Relaxed structures: InGa3TeSe3

Sheets with different numbers of (100) layers were taken from layered InGa3TeSe3, stacked as in the bulk. Indices refer to the conventional cell of the ordered crystal (Cm). Each sheet stands free in vacuum, and its atoms and in-plane lattice relaxed.

InGa3TeSe3 (Cm), relaxed in rVV10 (our DFT code):
{"group": "Cm", "cell": {"a": 16.743, "b": 3.986, "c": 6.916, "beta": 97.84}, "sites": [["Ga", "2a", 0.0755, 0, 0.0246], ["Ga", "2a", 0.414, 0, 0.4724], ["Ga", "2a", 0.4236, 0.5, 0.9741], ["In", "2a", 0.0721, 0.5, 0.523], ["Se", "2a", 0.1443, 0.5, 0.2021], ["Se", "2a", 0.3491, 0.5, 0.6207], ["Se", "2a", 0.353, 0, 0.1145], ["Te", "2a", 0.1664, 0, 0.7346]]}

InGa3TeSe3 (Cm), relaxed in r2SCAN+D4 (our DFT code):
{"group": "Cm", "cell": {"a": 17.007, "b": 3.892, "c": 6.748, "beta": 97.67}, "sites": [["Ga", "2a", 0.0731, 0, 0.0228], ["Ga", "2a", 0.4163, 0, 0.4738], ["Ga", "2a", 0.4266, 0.5, 0.9729], ["In", "2a", 0.0691, 0.5, 0.5248], ["Se", "2a", 0.1383, 0.5, 0.2015], ["Se", "2a", 0.3535, 0.5, 0.6218], ["Se", "2a", 0.359, 0, 0.1147], ["Te", "2a", 0.1621, 0, 0.7337]]}

A sheet of InGa3TeSe3 (Cm), 1 layer, relaxed in HSE06+D3 (VASP):
8
Lattice="6.7509 0.0003 0 -0.0001 3.8976 0 0 0 18.2634" pbc="T T F"
Te 2.166 0 6.506
Se 5.703 1.949 6.94
Ga 0.018 0 8.026
In 3.354 1.949 8.08
Ga 0.029 0 10.508
Ga 3.354 1.949 10.675
Se 5.661 1.949 11.631
Se 2.219 0 11.747

A sheet of InGa3TeSe3 (Cm), 1 layer, relaxed in rVV10 (our DFT code):
8
Lattice="6.872 0.0003 0 -0.0001 3.9707 0 0 0 18.2634" pbc="T T F"
Te 2.207 0 6.458
Se 5.802 1.986 6.892
Ga 0.019 0 8.005
In 3.413 1.985 8.071
Ga 0.027 0 10.516
Ga 3.416 1.985 10.699
Se 5.766 1.986 11.677
Se 2.256 0 11.797

A sheet of InGa3TeSe3 (Cm), 1 layer, relaxed in r2SCAN+D3(BJ) (our DFT code):
8
Lattice="6.7279 0.0002 0 -0.0001 3.8884 0 0 0 18.2634" pbc="T T F"
Te 2.162 0 6.499
Se 5.679 1.944 6.949
Ga 0.024 0 8.027
In 3.332 1.944 8.098
Ga 0.033 0 10.491
Ga 3.341 1.944 10.678
Se 5.646 1.944 11.621
Se 2.209 0 11.752

A sheet of InGa3TeSe3 (Cm), 1 layer, relaxed in r2SCAN+D4 (our DFT code):
8
Lattice="6.7304 0.0002 0 -0.0001 3.8895 0 0 0 18.2634" pbc="T T F"
Te 2.162 0 6.5
Se 5.682 1.945 6.95
Ga 0.024 0 8.027
In 3.334 1.945 8.097
Ga 0.033 0 10.492
Ga 3.342 1.945 10.677
Se 5.648 1.945 11.62
Se 2.21 0 11.751

A sheet of InGa3TeSe3 (Cm), 2 layers, relaxed in HSE06+D3 (VASP):
16
Lattice="6.7451 0.0003 0 -0.0001 3.892 0 0 0 26.5495" pbc="T T F"
Te 2.179 0.002 6.372
Se 5.717 1.948 6.81
Ga 0.036 0.002 7.9
In 3.368 1.948 7.947
Ga 0.045 0.002 10.382
Ga 3.372 1.948 10.539
Se 5.669 1.948 11.504
Se 2.241 0.002 11.61
Te 1.03 1.948 14.94
Se 4.564 0.002 15.339
Ga 5.62 1.948 16.44
In 2.228 0.002 16.503
Ga 5.63 1.948 18.922
Ga 2.221 0.002 19.095
Se 4.523 0.002 20.057
Se 1.078 1.948 20.159

A sheet of InGa3TeSe3 (Cm), 2 layers, relaxed in rVV10 (our DFT code):
16
Lattice="6.891 0.0002 0 -0.0002 3.9769 0 0 0 26.5495" pbc="T T F"
Te 2.212 0.001 6.444
Se 5.833 1.99 6.882
Ga 0.026 0.001 8.001
In 3.433 1.99 8.042
Ga 0.031 0.001 10.517
Ga 3.438 1.99 10.668
Se 5.775 1.99 11.673
Se 2.286 0.002 11.768
Te 1.067 1.991 14.796
Se 4.671 0.003 15.159
Ga 5.745 1.992 16.298
In 2.298 0.002 16.381
Ga 5.752 1.991 18.814
Ga 2.285 0.003 19.007
Se 4.634 0.003 19.988
Se 1.105 1.991 20.081

A sheet of InGa3TeSe3 (Cm), 2 layers, relaxed in r2SCAN+D3(BJ) (our DFT code):
16
Lattice="6.7341 0.0003 0 -0.0001 3.8882 0 0 0 26.5495" pbc="T T F"
Te 2.168 0.001 6.444
Se 5.697 1.946 6.895
Ga 0.032 0.002 7.978
In 3.347 1.946 8.035
Ga 0.039 0.002 10.444
Ga 3.358 1.946 10.611
Se 5.652 1.946 11.57
Se 2.231 0.002 11.683
Te 1.04 1.946 14.871
Se 4.562 0.002 15.265
In 2.23 0.002 16.448
Ga 5.62 1.946 16.365
Ga 5.629 1.946 18.831
Ga 2.226 0.002 19.024
Se 4.528 0.002 19.973
Se 1.081 1.946 20.082

A sheet of InGa3TeSe3 (Cm), 2 layers, relaxed in r2SCAN+D4 (our DFT code):
16
Lattice="6.7382 0.0002 0 -0.0001 3.8905 0 0 0 26.5495" pbc="T T F"
Te 2.175 0.002 6.423
Se 5.707 1.947 6.875
Ga 0.038 0.002 7.957
In 3.355 1.947 8.014
Ga 0.045 0.002 10.424
Ga 3.365 1.947 10.591
Se 5.661 1.947 11.549
Se 2.238 0.002 11.664
Te 1.035 1.947 14.89
Se 4.559 0.002 15.287
Ga 5.619 1.947 16.385
In 2.225 0.002 16.467
Ga 5.627 1.947 18.852
Ga 2.221 0.002 19.044
Se 4.524 0.002 19.993
Se 1.076 1.947 20.103
